Relaxed structures: Zr2Zn2GaAl

The outermost plane of Al on both faces of a (11-20) film of Zr2Zn2GaAl was replaced by Mg, In or Sn. The film has 24 atoms in its cell. They relaxed, at the in-plane lattice that an earlier step gave it.

A (11-20) film of Zr2Zn2GaAl, about 8 Å thick, relaxed in PBEsol (GPAW):
24
Lattice="6.4077 0 0 0 7.3924 0 0 0 19.4112" pbc="T T F"
Al 0 6.063 6.338
Zn 3.204 6.087 6.333
Zn 0 1.308 6.399
Ga 3.204 1.335 6.387
Zr 1.62 3.687 6.628
Zr 4.787 3.687 6.628
Zr 1.603 7.39 8.503
Zr 4.805 7.39 8.503
Zn 0 4.941 8.638
Al 0 2.475 8.673
Zn 3.204 2.46 8.678
Ga 3.204 4.926 8.656
Al 0 6.171 10.738
Zn 3.204 6.156 10.733
Zn 0 1.244 10.774
Ga 3.204 1.23 10.755
Zr 1.603 3.694 10.908
Zr 4.805 3.694 10.908
Zr 1.62 7.383 12.783
Zr 4.787 7.383 12.783
Zn 0 5.004 13.012
Ga 3.204 5.031 13.024
Al 0 2.367 13.073
Zn 3.204 2.391 13.078

A (11-20) film of Zr2Zn2GaAl, about 8 Å thick, with Mg for the outermost Al, relaxed in PBEsol (GPAW):
24
Lattice="6.4077 0 0 0 7.3924 0 0 0 19.7388" pbc="T T F"
Mg 0 6.145 6.146
Ga 3.204 1.271 6.541
Zn 3.204 6.057 6.456
Zn 0 1.358 6.654
Zr 1.657 3.637 6.811
Zr 4.751 3.637 6.811
Zr 1.602 0.007 8.692
Zr 4.806 0.007 8.692
Zn 0 4.974 8.713
Zn 3.204 2.442 8.846
Ga 3.204 4.932 8.804
Al 0 2.494 8.887
Ga 3.204 1.236 10.935
Zn 3.204 6.139 10.892
Al 0 6.19 10.852
Zn 0 1.278 11.026
Zr 1.602 3.703 11.047
Zr 4.806 3.703 11.047
Zr 1.657 7.333 12.928
Zr 4.751 7.333 12.928
Zn 0 5.054 13.085
Ga 3.204 4.968 13.198
Zn 3.204 2.361 13.282
Mg 0 2.449 13.592

A (11-20) film of Zr2Zn2GaAl, about 8 Å thick, with In for the outermost Al, relaxed in PBEsol (GPAW):
24
Lattice="6.4077 0 0 0 7.3924 0 0 0 19.7388" pbc="T T F"
In 0 6.085 6.273
Zn 0 1.349 6.549
Ga 3.204 1.319 6.547
Zn 3.204 6.088 6.49
Zr 1.633 3.662 6.805
Zr 4.775 3.662 6.805
Zr 1.608 0.004 8.698
Zr 4.8 0.004 8.698
Al 0 2.47 8.844
Zn 3.204 2.45 8.842
Zn 0 4.943 8.784
Ga 3.204 4.925 8.813
Ga 3.204 1.229 10.926
Zn 3.204 6.146 10.897
Al 0 6.166 10.894
Zn 0 1.247 10.955
Zr 1.608 3.7 11.041
Zr 4.8 3.7 11.041
Zr 1.633 7.358 12.934
Zr 4.775 7.358 12.934
Zn 3.204 2.392 13.248
Zn 0 5.045 13.19
Ga 3.204 5.016 13.192
In 0 2.389 13.465

A (11-20) film of Zr2Zn2GaAl, about 8 Å thick, with Sn for the outermost Al, relaxed in PBEsol (GPAW):
24
Lattice="6.4077 0 0 0 7.3924 0 0 0 19.7388" pbc="T T F"
Sn 0 6.087 6.346
Ga 3.204 1.327 6.535
Zn 0 1.374 6.488
Zn 3.204 6.076 6.485
Zr 1.654 3.672 6.814
Zr 4.754 3.672 6.814
Zr 1.612 7.39 8.709
Zr 4.796 7.39 8.709
Zn 3.204 2.44 8.835
Al 0 2.464 8.822
Zn 0 4.939 8.802
Ga 3.204 4.914 8.829
Zn 0 1.243 10.937
Ga 3.204 1.218 10.91
Zn 3.204 6.137 10.904
Al 0 6.16 10.917
Zr 1.612 3.694 11.03
Zr 4.796 3.694 11.03
Zr 1.654 7.368 12.924
Zr 4.754 7.368 12.924
Ga 3.204 5.023 13.204
Zn 3.204 2.38 13.254
Zn 0 5.07 13.251
Sn 0 2.391 13.393
